Computed properties of CdGa2Pb2 (Cmmm)

This crystal was modelled from CdAl2Bi2 (Cmmm; itself made from InSn4 by substitution) by replacing Al by Ga, then replacing Bi by Pb.

r2SCAN+D3(BJ): meta-GGA DFT (our DFT code), gave the structure

Computing times, on virtual CPUs of a shared Intel Xeon (Granite Rapids) server
Method | k-points | One run
r2SCAN+D3(BJ) (our DFT code) | 13×11×11 | 1.9 min on 4 CPUs
r2SCAN+D3(BJ) (VASP) | 13×11×11 | not given
r2SCAN+rVV10 (our DFT code) | 13×11×11 | 1.8 min on 2 CPUs
One run is the wall time to compute the 5-atom cell from scratch, at fixed geometry with those k-points, plus any analysis of its bands, orbitals and charges, which differs between methods.

A machine-learned potential finds that this structure, once disturbed, distorts and gains at least 113 meV per atom. The density of states is a broadened average over interpolated bands, and can be 20% or more from the value at the Fermi level itself.

The crystal is orthorhombic (Cmmm). Its primitive cell in POSCAR format:
CdGa2Pb2
1.0
0 0 -3.0622
-3.2583 0 0
-1.6291 12.6535 0
Ga Cd Pb
2 1 2
Direct
0 0.4104 0.1793
0 0.5896 0.8207
0 0 0
0 0.8108 0.3784
0 0.1892 0.6216

Property | r2SCAN+D3(BJ)
Formation energy (eV/atom) | 0.198
Volume per atom (Å³) | 25.25
Density of states at E_F (states/eV per atom) | 0.45

It has no band gap in r2SCAN+D3(BJ), and the states at the Fermi level are mainly Ga p and Pb p.

In r2SCAN+D3(BJ) it is unstable against its elements.